Crystal record: Ta2Co8NiGa (P3m1)

Ta2Co8NiGa was built from Nb2Co8NiAl (P3m1; itself made from NbCo4Al by substitution) by replacing Al by Ga, then replacing Nb by Ta.

Structure relaxed by PBEsol in the program VASP. Also run on that structure: r2SCAN (GPAW) and TM (VASP). Relaxed separately: the machine-learned potential MACE-MPA-0.

Computing times, on virtual CPUs of a shared Intel Xeon server
Method | k-points | One run
PBEsol (VASP) | 7×7×4 | not given
r2SCAN (GPAW) | 7×7×4 | 13 min on 8 CPUs
TM (VASP) | 7×7×4 | not given
MACE-MPA-0 | n/a | under 1 s on 1 CPU
PBEsol+DMFT (w2dynamics) | 10×10×6 | not given
One run is the wall time to compute the 12-atom cell from scratch, at fixed geometry with those k-points, plus any analysis of its bands, orbitals and charges, which differs between methods. DMFT's k-points and times are for primitive cells, which can have fewer atoms, and one run covers its bands and all the iterations of its loop.

TM is Tao and Mo's meta-GGA, which comes from an expansion of the density matrix. The density of states is a broadened average over interpolated bands, and can be 20% or more from the value at the Fermi level itself. The spins were started parallel, and another order may lie lower.

data_Ta2Co8NiGa
_symmetry_space_group_name_H-M 'P3m1'
_symmetry_Int_Tables_number 156
_cell_length_a 4.644
_cell_length_b 4.644
_cell_length_c 7.464
_cell_angle_alpha 90
_cell_angle_beta 90
_cell_angle_gamma 120
loop_
_atom_site_label
_atom_site_fract_x
_atom_site_fract_y
_atom_site_fract_z
Ga1 0.6667 0.3333 0.5437
Co1 0.3333 0.6667 0.501
Co2 0.3333 0.6667 0.0006
Co3 0.5029 0.0058 0.2508
Co4 0.1626 0.3252 0.7493
Ni1 0 0 0.4457
Ta1 0.6667 0.3333 0.9176
Ta2 0 0 0.0912

Property | Method and value
Formation energy (eV/atom) | PBEsol gives −0.131, MACE-MPA-0 gives −0.108
Spin moment per atom (μB) | PBEsol gives 0.33, r2SCAN gives 0.92, TM gives 0.56
Volume per atom (Å³) | PBEsol gives 11.62, MACE-MPA-0 gives 12.28
Bulk modulus (GPa) | MACE-MPA-0 gives 202
Density of states within 0.4 eV of E_F (states/eV per atom) | PBEsol gives 1.34, r2SCAN gives 1.00, TM gives 1.21

It has no band gap in PBEsol, and the states at the Fermi level are mainly Co d. Dynamical mean-field theory (PBEsol+DMFT in w2dynamics; U = 7.3 eV and J = 0.88 eV on Co d; U = 8.5 eV and J = 0.93 eV on Ni d) describes the paramagnet at 600 K. Such results depend on U and J. The paramagnet is a Fermi liquid. It has a mass enhancement of 1.6 and no large unscreened d moment.

At 0 K, MACE-MPA-0 finds no imaginary vibration in a supercell of 48 atoms.